Relaxed structures: Mo2SeTe3

Biaxial strain was applied to Mo2SeTe3 in the (010) plane. Positive strain is tensile. Indices refer to the conventional cell of the ordered crystal (Imm2). On the hexagonal axes of the simpler crystal in which Se and Te aren't told apart, (010) is of the type {0001}. The atoms and the rest of the lattice relaxed, so that the only stress is the imposed one.

Mo2SeTe3 (Imm2), -1% biaxial strain in the (010) plane, relaxed in rev-vdW-DF2 (Quantum ESPRESSO):
{"group": "Imm2", "cell": {"a": 3.45, "b": 28.126, "c": 5.965}, "sites": [["Mo", "2a", 0, 0, 0.3324], ["Mo", "2b", 0, 0.5, 0.3358], ["Mo", "4d", 0, 0.2502, 0.6657], ["Se", "4d", 0, 0.193, 0.3333], ["Te", "4d", 0, 0.0657, 0.6667], ["Te", "4d", 0, 0.3167, 0.3316], ["Te", "4d", 0, 0.4336, 0.6685]]}

Mo2SeTe3 (Imm2), +1% biaxial strain in the (010) plane, relaxed in rev-vdW-DF2 (Quantum ESPRESSO):
{"group": "Imm2", "cell": {"a": 3.52, "b": 27.834, "c": 6.086}, "sites": [["Mo", "2a", 0, 0, 0.6674], ["Mo", "2b", 0, 0.5, 0.6644], ["Mo", "4d", 0, 0.2502, 0.3343], ["Se", "4d", 0, 0.1933, 0.6665], ["Te", "4d", 0, 0.0654, 0.3333], ["Te", "4d", 0, 0.3165, 0.6686], ["Te", "4d", 0, 0.434, 0.3315]]}

Mo2SeTe3 (Imm2), +2% biaxial strain in the (010) plane, relaxed in rev-vdW-DF2 (Quantum ESPRESSO):
{"group": "Imm2", "cell": {"a": 3.555, "b": 27.695, "c": 6.146}, "sites": [["Mo", "2a", 0, 0, 0.3326], ["Mo", "2b", 0, 0.5, 0.3353], ["Mo", "4d", 0, 0.2502, 0.6659], ["Se", "4d", 0, 0.1934, 0.3338], ["Te", "4d", 0, 0.0653, 0.6666], ["Te", "4d", 0, 0.3164, 0.3314], ["Te", "4d", 0, 0.4341, 0.6683]]}

Mo2SeTe3 (Imm2), +2% biaxial strain in the (010) plane, other dimensions held, relaxed in rev-vdW-DF2 (Quantum ESPRESSO):
{"group": "Imm2", "cell": {"a": 3.555, "b": 27.982, "c": 6.146}, "sites": [["Mo", "2a", 0, 0, 0.3323], ["Mo", "2b", 0, 0.5, 0.3347], ["Mo", "4d", 0, 0.2502, 0.6663], ["Se", "4d", 0, 0.194, 0.3341], ["Te", "4d", 0, 0.0647, 0.6662], ["Te", "4d", 0, 0.3159, 0.332], ["Te", "4d", 0, 0.4348, 0.6678]]}
